Relaxed structures: HfNiSn

In HfNiSn, every Sn atom was replaced by Si or Ge. Each began in the structure of HfNiSn, and the atoms and the lattice relaxed within its symmetry.

HfNiGe (F-43m), held on the lattice of HfNiSn, spin-polarized, relaxed in PBEsol (VASP):
{"group": "F-43m", "cell": {"a": 6.035}, "sites": [["Ge", "4b", 0, 0, 0.5], ["Hf", "4a", 0, 0, 0], ["Ni", "4d", 0.25, 0.25, 0.75]]}

HfNiGe (F-43m), held on the lattice of HfNiSn, spin-polarized, relaxed in PBE (GPAW):
{"group": "F-43m", "cell": {"a": 6.118}, "sites": [["Ge", "4b", 0, 0, 0.5], ["Hf", "4a", 0, 0, 0], ["Ni", "4d", 0.25, 0.25, 0.75]]}

HfNiGe (F-43m), held on the lattice of HfNiSn, spin-polarized, relaxed in r2SCAN (GPAW):
{"group": "F-43m", "cell": {"a": 6.077}, "sites": [["Ge", "4b", 0, 0, 0.5], ["Hf", "4a", 0, 0, 0], ["Ni", "4d", 0.25, 0.25, 0.75]]}
